Relaxed structures: HfTaTeSSe2

Biaxial strain was applied to HfTaTeSSe2 in the (010) plane. Positive strain is tensile. Indices refer to the conventional cell of the ordered crystal (C2/m). The atoms and the rest of the lattice relaxed, so that the only stress is the imposed one.

HfTaTeSSe2 (C2/m), -1.6% biaxial strain in the (010) plane, relaxed in r2SCAN+D3(BJ) (VASP):
{"group": "C2/m", "cell": {"a": 12.369, "b": 7.247, "c": 8.767, "beta": 133.24}, "sites": [["Hf", "2a", 0, 0, 0], ["Hf", "2b", 0, 0.5, 0], ["S", "4i", 0.224, 0.5, 0.7823], ["Se", "8j", 0.0373, 0.2513, 0.2528], ["Ta", "4e", 0.25, 0.25, 0], ["Te", "4i", 0.189, 0, 0.7067]]}

HfTaTeSSe2 (C2/m), -1.6% biaxial strain in the (010) plane, relaxed in rev-vdW-DF2 (VASP):
{"group": "C2/m", "cell": {"a": 12.289, "b": 7.221, "c": 8.717, "beta": 133.18}, "sites": [["Hf", "2a", 0, 0, 0], ["Hf", "2b", 0, 0.5, 0], ["S", "4i", 0.2209, 0.5, 0.7765], ["Se", "8j", 0.0408, 0.2514, 0.2595], ["Ta", "4e", 0.25, 0.25, 0], ["Te", "4i", 0.1868, 0, 0.7017]]}

HfTaTeSSe2 (C2/m), -0.8% biaxial strain in the (010) plane, relaxed in r2SCAN+D3(BJ) (VASP):
{"group": "C2/m", "cell": {"a": 12.47, "b": 7.232, "c": 8.838, "beta": 133.24}, "sites": [["Hf", "2a", 0, 0, 0], ["Hf", "2b", 0, 0.5, 0], ["S", "4i", 0.2257, 0.5, 0.7848], ["Se", "8j", 0.0355, 0.2512, 0.2501], ["Ta", "4e", 0.25, 0.25, 0], ["Te", "4i", 0.1904, 0, 0.7089]]}

HfTaTeSSe2 (C2/m), -0.8% biaxial strain in the (010) plane, relaxed in rev-vdW-DF2 (VASP):
{"group": "C2/m", "cell": {"a": 12.388, "b": 7.203, "c": 8.788, "beta": 133.18}, "sites": [["Hf", "2a", 0, 0, 0], ["Hf", "2b", 0, 0.5, 0], ["S", "4i", 0.2226, 0.5, 0.7791], ["Se", "8j", 0.0389, 0.2513, 0.2568], ["Ta", "4e", 0.25, 0.25, 0], ["Te", "4i", 0.188, 0, 0.7038]]}

HfTaTeSSe2 (C2/m), +0.8% biaxial strain in the (010) plane, relaxed in r2SCAN+D3(BJ) (VASP):
{"group": "C2/m", "cell": {"a": 12.671, "b": 7.205, "c": 8.981, "beta": 133.24}, "sites": [["Hf", "2a", 0, 0, 0], ["Hf", "2b", 0, 0.5, 0], ["S", "4i", 0.2288, 0.5, 0.7898], ["Se", "8j", 0.0319, 0.2511, 0.2449], ["Ta", "4e", 0.25, 0.25, 0], ["Te", "4i", 0.1932, 0, 0.7134]]}

HfTaTeSSe2 (C2/m), +0.8% biaxial strain in the (010) plane, relaxed in rev-vdW-DF2 (VASP):
{"group": "C2/m", "cell": {"a": 12.588, "b": 7.174, "c": 8.93, "beta": 133.18}, "sites": [["Hf", "2a", 0, 0, 0], ["Hf", "2b", 0, 0.5, 0], ["S", "4i", 0.2259, 0.5, 0.7842], ["Se", "8j", 0.0352, 0.2512, 0.2515], ["Ta", "4e", 0.25, 0.25, 0], ["Te", "4i", 0.1907, 0, 0.7082]]}

HfTaTeSSe2 (C2/m), +1.6% biaxial strain in the (010) plane, relaxed in r2SCAN+D3(BJ) (VASP):
{"group": "C2/m", "cell": {"a": 12.771, "b": 7.192, "c": 9.052, "beta": 133.24}, "sites": [["Hf", "2a", 0, 0, 0], ["Hf", "2b", 0, 0.5, 0], ["S", "4i", 0.2303, 0.5, 0.7923], ["Se", "8j", 0.0301, 0.2511, 0.2422], ["Ta", "4e", 0.25, 0.25, 0], ["Te", "4i", 0.1945, 0, 0.7157]]}

HfTaTeSSe2 (C2/m), +1.6% biaxial strain in the (010) plane, relaxed in rev-vdW-DF2 (VASP):
{"group": "C2/m", "cell": {"a": 12.688, "b": 7.161, "c": 9.001, "beta": 133.18}, "sites": [["Hf", "2a", 0, 0, 0], ["Hf", "2b", 0, 0.5, 0], ["S", "4i", 0.2275, 0.5, 0.7867], ["Se", "8j", 0.0333, 0.2511, 0.2488], ["Ta", "4e", 0.25, 0.25, 0], ["Te", "4i", 0.192, 0, 0.7105]]}

HfTaTeSSe2 (C2/m), +1.6% biaxial strain in the (010) plane, other dimensions held, relaxed in r2SCAN+D3(BJ) (VASP):
{"group": "C2/m", "cell": {"a": 12.771, "b": 7.218, "c": 9.052, "beta": 133.24}, "sites": [["Hf", "2a", 0, 0, 0], ["Hf", "2b", 0, 0.5, 0], ["S", "4i", 0.2304, 0.5, 0.7927], ["Se", "8j", 0.0301, 0.2511, 0.2419], ["Ta", "4e", 0.25, 0.25, 0], ["Te", "4i", 0.1945, 0, 0.716]]}

HfTaTeSSe2 (C2/m), +1.6% biaxial strain in the (010) plane, other dimensions held, relaxed in rev-vdW-DF2 (VASP):
{"group": "C2/m", "cell": {"a": 12.688, "b": 7.188, "c": 9.001, "beta": 133.18}, "sites": [["Hf", "2a", 0, 0, 0], ["Hf", "2b", 0, 0.5, 0], ["S", "4i", 0.2275, 0.5, 0.7873], ["Se", "8j", 0.0333, 0.2511, 0.2484], ["Ta", "4e", 0.25, 0.25, 0], ["Te", "4i", 0.1921, 0, 0.7108]]}
